Relaxed structures: CaHfSiO5

In CaHfSiO5, one Si atom in 4 was replaced by B, Ge or Bi. All runs used one cell of 32 atoms, in which the atoms and the lattice relaxed.

B substituting for Si in CaHfSiO5 (C2/c), 1 in 4, spin-polarized, relaxed in HSE06:
32
Lattice="6.6407 0 -0.0312 -0.3736 -4.3947 -6.8483 -0.3736 4.3947 -6.8483" pbc="T T T"
O 5.217 -0.828 -12.065
Ca 1.557 1.383 -11.491
O 2.603 -0.639 -10.869
Hf 4.561 -0.052 -10.416
O -0.353 0.704 -9.533
O 4.774 -1.806 -9.327
O 1.321 2.472 -9.336
Si 3.683 -2.773 -8.58
Ca 0.363 -1.359 -8.564
O 3.683 0.732 -8.58
B 0.363 1.624 -8.564
Ca 3.683 2.999 -8.58
O 2.593 -1.806 -7.833
O 6.046 2.472 -7.824
O 1.079 0.704 -7.595
O 4.418 -3.81 -7.547
Hf 2.806 -0.052 -6.743
O 4.764 -0.639 -6.291
O 1.565 3.868 -6.148
O 3.34 1.872 -6.024
O -0.11 -2.574 -5.858
Ca 5.81 1.383 -5.669
Si 5.443 -1.599 -5.15
Si 2.297 2.795 -5.161
O 2.15 -0.828 -5.095
O 1.21 1.821 -4.422
O 4.401 -2.523 -4.287
O 6.176 -0.527 -4.163
Hf 1.413 -0.016 -3.372
O 3.322 0.585 -2.764
O 0.737 0.827 -1.716
Hf 0.06 -0.016 -0.06

B substituting for Si in CaHfSiO5 (C2/c), 1 in 4, spin-polarized, relaxed in PBEsol:
32
Lattice="6.6163 0 0.0145 -0.4192 -4.3999 -6.794 -0.4192 4.3999 -6.794" pbc="T T T"
O 5.104 -0.785 -11.885
O 2.457 -0.623 -10.736
Hf 4.385 -0.034 -10.214
O -0.475 0.729 -9.406
O 4.699 -1.856 -9.251
O 1.215 2.461 -9.324
Si 3.611 -2.826 -8.483
Ca 0.303 -1.373 -8.491
O 3.611 0.737 -8.483
B 0.303 1.64 -8.491
Ca 3.611 2.939 -8.483
O 2.524 -1.856 -7.716
O 1.081 0.729 -7.575
O 6.007 2.461 -7.643
O 4.34 -3.861 -7.433
Hf 2.837 -0.034 -6.753
O 4.765 -0.623 -6.231
O 1.539 3.877 -6.13
O 3.303 1.876 -5.929
O -0.097 -2.563 -5.831
Ca 5.642 1.428 -5.412
Si 5.416 -1.599 -5.074
O 2.119 -0.785 -5.082
Si 2.226 2.801 -5.099
Ca 2 -2.972 -4.761
O 1.123 1.837 -4.356
O 4.338 -2.524 -4.244
O 6.103 -0.523 -4.043
Hf 1.387 -0.023 -3.358
O 3.301 0.539 -2.74
O 0.722 0.831 -1.697
Hf 0.057 -0.023 -0.035

B substituting for Si in CaHfSiO5 (C2/c), 1 in 4, spin-polarized, relaxed in r2SCAN:
32
Lattice="6.6132 0 0.0138 -0.4182 -4.4111 -6.8186 -0.4182 4.4111 -6.8186" pbc="T T T"
O 5.105 -0.786 -11.939
O 2.46 -0.636 -10.779
Hf 4.396 -0.044 -10.279
O -0.487 0.726 -9.43
O 4.687 -1.855 -9.286
O 1.22 2.473 -9.348
Si 3.61 -2.823 -8.515
Ca 0.304 -1.373 -8.522
O 3.61 0.745 -8.515
B 0.304 1.649 -8.522
Ca 3.61 2.974 -8.515
O 2.534 -1.855 -7.744
O 6.001 2.473 -7.681
O 1.095 0.726 -7.613
O 4.343 -3.85 -7.469
Hf 2.824 -0.044 -6.75
O 4.761 -0.636 -6.25
O 1.541 3.871 -6.144
O -0.103 -2.568 -5.853
O 3.295 1.873 -5.936
Ca 5.651 1.426 -5.452
Si 5.414 -1.607 -5.098
O 2.116 -0.786 -5.09
Si 2.225 2.804 -5.113
Ca 1.988 -2.985 -4.759
O 1.129 1.843 -4.372
O 4.344 -2.538 -4.275
O 6.098 -0.54 -4.067
Hf 1.382 -0.024 -3.362
O 3.297 0.562 -2.741
O 0.722 0.829 -1.703
Hf 0.062 -0.024 -0.044

Ge substituting for Si in CaHfSiO5 (C2/c), 1 in 4, relaxed in HSE06:
32
Lattice="6.808 0 0.0013 -0.4177 -4.472 -6.7914 -0.4177 4.472 -6.7914" pbc="T T T"
O 5.196 -0.766 -11.889
O 2.551 -0.56 -10.862
Hf 4.459 0.001 -10.195
O -0.405 0.478 -9.613
O 4.784 -1.922 -9.323
O 1.484 2.593 -9.35
Si 3.733 -2.864 -8.488
Ca 0.329 -1.524 -8.489
O 3.733 0.77 -8.488
Ge 0.329 1.597 -8.489
Ca 3.733 2.993 -8.488
O 2.681 -1.922 -7.654
O 5.982 2.593 -7.627
O 4.465 -3.876 -7.438
O 1.063 0.478 -7.365
Hf 6.372 -4.455 -6.775
Hf 3.007 0.001 -6.782
O 4.915 -0.56 -6.114
O 1.475 3.885 -6.145
O -0.095 -2.537 -5.931
O 3.276 1.92 -5.908
Ca 2.279 -2.97 -5.164
Si 5.664 -1.592 -5.091
O 2.27 -0.766 -5.087
Si 2.22 2.88 -5.094
Ca 5.604 1.502 -5.022
O 4.608 -2.552 -4.277
O 1.17 1.935 -4.256
O 6.409 -0.587 -4.04
Hf 1.512 0.017 -3.41
O 3.418 0.596 -2.748
O 0.747 0.738 -1.698

Ge substituting for Si in CaHfSiO5 (C2/c), 1 in 4, relaxed in PBEsol:
32
Lattice="6.7478 0 0.0095 -0.4221 -4.4655 -6.7707 -0.4221 4.4655 -6.7707" pbc="T T T"
O 5.135 -0.779 -11.846
O 2.503 -0.567 -10.793
Hf 4.409 -0.005 -10.154
O -0.385 0.477 -9.622
O 4.764 -1.904 -9.272
O 1.484 2.592 -9.33
Si 3.69 -2.852 -8.457
Ca 0.316 -1.516 -8.462
O 3.69 0.787 -8.457
Ge 0.316 1.599 -8.462
Ca 3.69 2.999 -8.457
O 2.616 -1.904 -7.643
O 5.896 2.592 -7.585
O 4.403 -3.869 -7.384
O 1.017 0.477 -7.302
Hf 2.97 -0.005 -6.761
Hf 6.31 -4.441 -6.743
O 4.876 -0.567 -6.122
O 1.474 3.886 -6.146
O -0.075 -2.543 -5.899
O 3.269 1.908 -5.887
Ca 2.228 -2.972 -5.09
Si 5.601 -1.596 -5.065
O 2.244 -0.779 -5.069
Ca 5.573 1.493 -5.054
Si 2.2 2.87 -5.079
O 4.532 -2.558 -4.257
O 1.129 1.923 -4.254
O 6.328 -0.58 -3.998
Hf 1.492 0.024 -3.402
O 3.398 0.596 -2.76
O 0.738 0.748 -1.691

Ge substituting for Si in CaHfSiO5 (C2/c), 1 in 4, relaxed in r2SCAN:
32
Lattice="6.7625 0 0.0125 -0.4261 -4.4761 -6.7752 -0.4261 4.4761 -6.7752" pbc="T T T"
O 5.141 -0.774 -11.851
O 2.504 -0.577 -10.806
Hf 4.413 -0.003 -10.16
O -0.398 0.49 -9.618
O 4.759 -1.913 -9.276
O 1.473 2.599 -9.327
Si 3.694 -2.859 -8.461
Ca 0.313 -1.518 -8.467
O 3.694 0.781 -8.461
Ge 0.313 1.604 -8.467
Ca 3.694 3.007 -8.461
O 2.629 -1.913 -7.646
O 5.915 2.599 -7.595
O 4.411 -3.868 -7.393
O 1.023 0.49 -7.317
Hf 2.975 -0.003 -6.762
Hf 6.32 -4.455 -6.745
O 4.884 -0.577 -6.116
O 1.472 3.882 -6.144
O -0.086 -2.547 -5.903
O 3.264 1.915 -5.884
Ca 2.24 -2.981 -5.113
Si 5.614 -1.601 -5.067
O 2.247 -0.774 -5.071
Si 2.201 2.875 -5.08
Ca 5.574 1.496 -5.034
O 4.55 -2.561 -4.264
O 1.137 1.929 -4.257
O 6.343 -0.594 -4.003
Hf 1.494 0.021 -3.402
O 3.403 0.608 -2.754
O 0.739 0.745 -1.692

Bi substituting for Si in CaHfSiO5 (C2/c), 1 in 4, spin-polarized, relaxed in HSE06:
32
Lattice="6.9891 0 -0.0648 -0.3627 -4.5053 -6.8604 -0.3627 4.5053 -6.8604" pbc="T T T"
Hf 6.19 0.05 -13.707
O 5.404 -0.705 -12.033
O 2.74 -0.525 -11.069
Hf 4.635 0.005 -10.336
O -0.377 0.239 -9.733
O 4.94 -1.95 -9.501
Si 3.915 -2.87 -8.616
Ca 0.42 -1.662 -8.584
O 3.915 0.795 -8.616
Bi 0.42 1.705 -8.584
Ca 3.915 3.048 -8.616
O 2.89 -1.95 -7.731
O 4.692 -3.873 -7.597
O 1.218 0.239 -7.435
O 5.942 2.612 -7.438
Hf 3.195 0.005 -6.896
O 5.09 -0.525 -6.163
O 1.481 3.914 -6.187
O -0.075 -2.513 -6.043
O 3.307 1.956 -6.024
Ca 2.451 -2.919 -5.263
Si 5.898 -1.575 -5.204
O 2.426 -0.705 -5.199
Si 2.294 2.931 -5.167
Ca 5.741 1.586 -5.109
O 4.886 -2.55 -4.347
O 1.279 1.993 -4.264
O 6.711 -0.591 -4.185
Hf 1.639 0.05 -3.525
O 2.25 -1.893 -2.933
O 3.501 0.632 -2.775
O 0.783 0.543 -1.723

Bi substituting for Si in CaHfSiO5 (C2/c), 1 in 4, spin-polarized, relaxed in PBEsol:
32
Lattice="6.8926 0 -0.0528 -0.3692 -4.505 -6.8447 -0.3692 4.505 -6.8447" pbc="T T T"
O 5.305 -0.727 -11.995
O 2.666 -0.539 -10.999
Hf 4.556 0.007 -10.298
O -0.343 0.232 -9.779
O 4.904 -1.927 -9.443
Si 3.846 -2.851 -8.589
Ca 0.4 -1.656 -8.562
O 3.846 0.824 -8.589
Bi 0.4 1.707 -8.562
Ca 3.846 3.074 -8.589
O 2.788 -1.927 -7.734
O 4.586 -3.857 -7.53
O 5.82 2.633 -7.405
O 1.143 0.232 -7.346
Hf 3.137 0.007 -6.879
Hf 6.455 -4.452 -6.815
O 5.027 -0.539 -6.179
O 1.478 3.907 -6.205
O -0.036 -2.526 -6.014
O 3.286 1.931 -5.981
Ca 2.407 -2.93 -5.241
Si 5.809 -1.588 -5.186
O 2.387 -0.727 -5.183
Ca 5.655 1.575 -5.092
Si 2.253 2.917 -5.147
O 4.775 -2.574 -4.352
O 1.205 1.979 -4.266
O 6.583 -0.598 -4.128
Hf 1.607 0.053 -3.518
O 2.242 -1.872 -2.928
O 3.475 0.648 -2.803
O 0.769 0.551 -1.718

Bi substituting for Si in CaHfSiO5 (C2/c), 1 in 4, spin-polarized, relaxed in r2SCAN:
32
Lattice="6.9123 0 -0.0503 -0.3728 -4.514 -6.8541 -0.3728 4.514 -6.8541" pbc="T T T"
Hf 6.096 0.052 -13.675
O 5.314 -0.718 -12.008
O 2.669 -0.549 -11.018
Hf 4.564 0.006 -10.312
O -0.358 0.244 -9.774
O 4.902 -1.936 -9.454
Si 3.854 -2.859 -8.599
Ca 0.398 -1.66 -8.574
O 3.854 0.817 -8.599
Bi 0.398 1.713 -8.574
Ca 3.854 3.078 -8.599
O 2.806 -1.936 -7.744
O 4.6 -3.858 -7.547
O 1.154 0.244 -7.374
O 5.839 2.633 -7.41
Hf 3.144 0.006 -6.886
O 5.039 -0.549 -6.18
O 1.476 3.908 -6.2
O -0.049 -2.528 -6.022
O 3.283 1.942 -5.987
Ca 2.418 -2.937 -5.255
Si 5.825 -1.59 -5.192
O 2.394 -0.718 -5.19
Si 2.256 2.924 -5.152
Ca 5.663 1.577 -5.089
O 4.798 -2.572 -4.357
O 1.218 1.986 -4.272
O 6.605 -0.606 -4.144
Hf 1.612 0.052 -3.524
O 2.242 -1.881 -2.934
O 3.481 0.656 -2.797
O 0.771 0.544 -1.72
